Relaxed structures: Ni8As6BiSb

A uniaxial stress strained Ni8As6BiSb along [001]. Positive strain is tensile. Indices refer to the conventional cell of the ordered crystal (Fmm2). The atoms and the rest of the lattice relaxed, so that the only stress is the imposed one.

Ni8As6BiSb (Fmm2), -3% uniaxial strain along [001], relaxed in PBE (VASP):
{"group": "Fmm2", "cell": {"a": 7.565, "b": 10.34, "c": 12.69}, "sites": [["As", "8b", 0.25, 0.25, 0.3307], ["As", "8c", 0, 0.2396, 0.5807], ["As", "8d", 0.2468, 0, 0.1696], ["Bi", "4a", 0, 0, 0.4159], ["Ni", "8c", 0, 0.1243, 0.7448], ["Ni", "8c", 0, 0.1313, 0.2359], ["Ni", "16e", 0.2377, 0.1301, 0.0107], ["Sb", "4a", 0, 0, 0.9178]]}

Ni8As6BiSb (Fmm2), -1.5% uniaxial strain along [001], relaxed in PBE (VASP):
{"group": "Fmm2", "cell": {"a": 7.518, "b": 10.286, "c": 12.886}, "sites": [["As", "8b", 0.25, 0.25, 0.3313], ["As", "8c", 0, 0.2393, 0.5821], ["As", "8d", 0.2467, 0, 0.1684], ["Bi", "4a", 0, 0, 0.4147], ["Ni", "8c", 0, 0.1243, 0.7448], ["Ni", "8c", 0, 0.1311, 0.236], ["Ni", "16e", 0.2374, 0.1297, 0.0109], ["Sb", "4a", 0, 0, 0.9162]]}

Ni8As6BiSb (Fmm2), +1.5% uniaxial strain along [001], relaxed in PBE (VASP):
{"group": "Fmm2", "cell": {"a": 7.423, "b": 10.193, "c": 13.278}, "sites": [["As", "8b", 0.25, 0.25, 0.3319], ["As", "8c", 0, 0.2387, 0.5847], ["As", "8d", 0.2465, 0, 0.1663], ["Bi", "4a", 0, 0, 0.4129], ["Ni", "8c", 0, 0.1243, 0.7445], ["Ni", "8c", 0, 0.1306, 0.2365], ["Ni", "16e", 0.2365, 0.129, 0.0115], ["Sb", "4a", 0, 0, 0.9132]]}

Ni8As6BiSb (Fmm2), +3% uniaxial strain along [001], relaxed in PBE (VASP):
{"group": "Fmm2", "cell": {"a": 7.375, "b": 10.154, "c": 13.475}, "sites": [["As", "8b", 0.25, 0.25, 0.3318], ["As", "8c", 0, 0.2384, 0.5859], ["As", "8d", 0.2462, 0, 0.1654], ["Bi", "4a", 0, 0, 0.4122], ["Ni", "8c", 0, 0.1242, 0.7442], ["Ni", "8c", 0, 0.1304, 0.2367], ["Ni", "16e", 0.2357, 0.1287, 0.012], ["Sb", "4a", 0, 0, 0.9117]]}

Ni8As6BiSb (Fmm2), +3% uniaxial strain along [001], other dimensions held, relaxed in PBE (VASP):
{"group": "Fmm2", "cell": {"a": 7.471, "b": 10.236, "c": 13.475}, "sites": [["As", "8b", 0.25, 0.25, 0.3307], ["As", "8c", 0, 0.2385, 0.5851], ["As", "8d", 0.2462, 0, 0.1661], ["Bi", "4a", 0, 0, 0.4127], ["Ni", "8c", 0, 0.1242, 0.7442], ["Ni", "8c", 0, 0.1306, 0.236], ["Ni", "16e", 0.236, 0.1288, 0.0125], ["Sb", "4a", 0, 0, 0.9129]]}
